Relaxed structures: Zn3InGaO6

Hydrostatic pressure was applied to Zn3InGaO6. The atoms and the lattice relaxed at each pressure.

Zn3InGaO6 (R3m), relaxed in PBE (Quantum ESPRESSO):
{"group": "R3m", "cell": {"a": 3.332, "c": 41.958}, "sites": [["Ga", "3a", 0, 0, 0.8632], ["In", "3a", 0, 0, 0.9987], ["O", "3a", 0, 0, 0.0866], ["O", "3a", 0, 0, 0.1963], ["O", "3a", 0, 0, 0.306], ["O", "3a", 0, 0, 0.6912], ["O", "3a", 0, 0, 0.8155], ["O", "3a", 0, 0, 0.9107], ["Zn", "3a", 0, 0, 0.1343], ["Zn", "3a", 0, 0, 0.2588], ["Zn", "3a", 0, 0, 0.7386]]}

Zn3InGaO6 (R3m), at 5 GPa, relaxed in PBE (Quantum ESPRESSO):
{"group": "R3m", "cell": {"a": 3.296, "c": 41.513}, "sites": [["Ga", "3a", 0, 0, 0.8632], ["In", "3a", 0, 0, 0.9988], ["O", "3a", 0, 0, 0.0865], ["O", "3a", 0, 0, 0.1963], ["O", "3a", 0, 0, 0.306], ["O", "3a", 0, 0, 0.6914], ["O", "3a", 0, 0, 0.8153], ["O", "3a", 0, 0, 0.9107], ["Zn", "3a", 0, 0, 0.1341], ["Zn", "3a", 0, 0, 0.2589], ["Zn", "3a", 0, 0, 0.7388]]}

Zn3InGaO6 (R3m), at 10 GPa, relaxed in PBE (Quantum ESPRESSO):
{"group": "R3m", "cell": {"a": 3.266, "c": 41.115}, "sites": [["Ga", "3a", 0, 0, 0.1369], ["In", "3a", 0, 0, 0.0011], ["O", "3a", 0, 0, 0.0892], ["O", "3a", 0, 0, 0.1848], ["O", "3a", 0, 0, 0.3084], ["O", "3a", 0, 0, 0.6941], ["O", "3a", 0, 0, 0.8038], ["O", "3a", 0, 0, 0.9136], ["Zn", "3a", 0, 0, 0.2611], ["Zn", "3a", 0, 0, 0.7411], ["Zn", "3a", 0, 0, 0.866]]}

Zn3InGaO6 (R3m), at 15 GPa, relaxed in PBE (Quantum ESPRESSO):
{"group": "R3m", "cell": {"a": 3.239, "c": 40.762}, "sites": [["Ga", "3a", 0, 0, 0.1369], ["In", "3a", 0, 0, 0.001], ["O", "3a", 0, 0, 0.0892], ["O", "3a", 0, 0, 0.185], ["O", "3a", 0, 0, 0.3083], ["O", "3a", 0, 0, 0.6941], ["O", "3a", 0, 0, 0.8039], ["O", "3a", 0, 0, 0.9136], ["Zn", "3a", 0, 0, 0.261], ["Zn", "3a", 0, 0, 0.7411], ["Zn", "3a", 0, 0, 0.866]]}
